Crystal record: AgPbCl3 (Pm)

This crystal was derived from AgPbBr3 (Pm) by replacing Br by Cl.

Our DFT code relaxed the cell in r2SCAN, with our DFT code's soft PAW datasets, plane waves to 500 eV, Gaussian smearing of 0.02 eV. That geometry also served for the hybrid HSE06 (our DFT code). A copy was also relaxed with PBEsol (our DFT code) and the machine-learned potential SevenNet-0.

Computing times, on virtual CPUs of a shared AMD EPYC server
Method | k-points | One run
r2SCAN (our DFT code) | 5×6×4 | 68 s on 1 CPU
PBEsol (our DFT code) | 5×6×4 | 30 s on 1 CPU
mBJ (VASP) | 5×6×4 | not given
TASK (VASP) | 5×6×4 | not given
HSE06 (our DFT code) | 3×4×2 | 41 s on 1 CPU
HISS (our DFT code) | 3×4×2 | 46 s on 1 CPU
HSE06+BSE (VASP) | 6×7×5 | not given
SevenNet-0 | n/a | under 1 s on 1 CPU
One run is the wall time to compute the 5-atom cell from scratch, at fixed geometry with those k-points, plus any analysis of its bands, orbitals and charges, which differs between methods. The time of a method with +BSE in its name includes its semilocal bands and screening, but not the run whose gap it borrows.

Spin-orbit coupling is left out of the properties listed below, though the crystal holds Pb.

The crystal is monoclinic (Pm). Its primitive cell in POSCAR format:
AgPbCl3
1.0
-5.6326 0 0.3676
0 -4.3346 0
2.3848 0 6.5108
Cl Ag Pb
3 1 1
Direct
0.8899 0 0.6057
0.5333 0 0.0524
0.0808 0.5 0.2161
0.0152 0 0.9857
0.657 0.5 0.3424

Ag has 5 Cl at 2.53 to 2.89 Å; Pb has 6 Cl at 2.77 to 3.12 Å.

At 0 K, r2SCAN finds no imaginary vibration at the zone centre, though SevenNet-0 finds a vibration that is very soft or unstable.

Property | r2SCAN | HSE06 | PBEsol | SevenNet-0
Band gap (eV) | 3.03 | 3.91 | 2.45 | n/a
Formation energy (eV/atom) | −1.043 | n/a | −0.857 | −0.939
Volume per atom (Å³) | 32.55 | n/a | 31.36 | 34.00
Mean static permittivity | 13.5 | n/a | 13.4 | n/a
Bulk modulus (GPa) | n/a | n/a | 18 | 15
Harmonic-mean electron mass (m_e) | 0.854 | n/a | 0.783 | n/a
Mean electronic permittivity | 3.42 | n/a | 3.86 | n/a
Shear modulus (GPa) | n/a | n/a | 4 | 3

In r2SCAN the gap is indirect; the valence edge is mainly Cl p and Ag d; the conduction edge is mainly Pb p. mBJ in the program VASP disagrees on the harmonic-mean electron mass, giving 1.070 m_e. TASK in the program GPAW has no result, as it didn't converge within the allowed steps. Excitons were added by the Bethe-Salpeter equation (HSE06+BSE, in VASP), on r2SCAN bands moved rigidly to the gap of HSE06. In tests, such excitons' binding energies lay 10 to 90% above those of published calculations. The ions are held still. In a polar crystal their screening weakens the real binding, at times severalfold if it is well under 1 eV. The equation's k-mesh and limited bands can put its refractive index 5% off, or 10% near the absorption edge. HSE06's gap is often 1 to 3 eV too narrow in a wide-gap crystal, and about 1 eV in a thin film, which puts the excitons too low by as much, and an index up to 15% too high. In HSE06+BSE, the lowest direct exciton's binding energy is 0.79 eV, the lowest bright exciton's energy is 3.49 eV and the mean refractive index at 589 nm is 2.09. The binding energy counts from the smallest direct gap, and that exciton is bright.